Computed properties of PtAgRu2 (I-4m2)

PtAgRu2 was modelled from PtAgCu2 (I-4m2; itself made from Cu by substitution) by replacing Cu by Ru.

How was it computed?
The geometry is from PBEsol (420 eV cutoff) under symmetry constraints. Values from the machine-learned potential MACE-MPA-0 follow a separate relaxation.

Computing times, on virtual CPUs of a shared Intel Xeon (Granite Rapids) server
Method | k-points | One run
PBEsol | 14×14×14 | 3 min on 1 CPU
r2SCAN | 14×14×14 | 3 min on 1 CPU
MACE-MPA-0 | n/a | under 1 s on 1 CPU
One run is the wall time to compute the 4-atom cell from scratch, at fixed geometry with those k-points, plus any analysis of its bands, orbitals and charges, which differs between methods.

The plasma energy is the unscreened one, from the bands' slopes on the Fermi surface, which was sampled on a fine grid of its own, and not on the k-mesh. It is not the plasmon's energy, which is shifted by transitions between bands. Among metals that have been measured, Drude fits to optical data mostly come within 10% of such values for simple and noble metals. They are up to about 40% lower for transition metals and their compounds, and lower still for strongly correlated ones. The mean over directions is a root mean square, and can be far from the value in any one direction: here the values in the basal plane and along c differ by a factor of up to 1.9. Spin-orbit coupling can matter with Pt: in tests on metals with 5d elements, it lowered the plasma energy by 5% typically and 17% at most. The resistivity is only the part that phonons cause in a perfect, ordered crystal, by the Boltzmann equation with harmonic phonons and no thermal expansion. In tests, half of 39 compounds measured 1.2 to 2 times PBEsol's, in part from their defects. A third measured more, carbides often several times as much, and a few somewhat less. Spin-orbit coupling is left out, and can matter with Pt: in tests with Ta, W, Re, Ir and Pt, leaving it out put the resistivity 4 to 36% low. The mean over directions is the inverse of the mean conductivity, and is near a polycrystal's value.

What does the calculation predict?
Property | Method and value
Formation energy (eV/atom) | PBEsol gives 0.336, MACE-MPA-0 gives 0.347
Volume per atom (Å³) | PBEsol gives 14.41, MACE-MPA-0 gives 14.92
Resistivity from phonons at 300 K (mean over directions), in μΩ cm | PBEsol gives 13.9
Drude plasma energy (mean over directions), in eV | PBEsol gives 5.69

It has no band gap in PBEsol, and the states at the Fermi level are mainly Ru d.

What is known of its stability?
At 0 K, PBEsol finds no imaginary vibration in a supercell of 108 atoms. In PBEsol it is unstable against its elements.

Where are the atoms?
The crystal is tetragonal (I-4m2). Its primitive cell in extended XYZ format, in Å:
4
Lattice="-1.9233 1.9233 3.8961 1.9233 -1.9233 3.8961 1.9233 1.9233 -3.8961" pbc="T T T"
Ru 0 0 3.896
Ru 0 1.923 1.948
Ag 1.923 0 1.948
Pt 0 0 0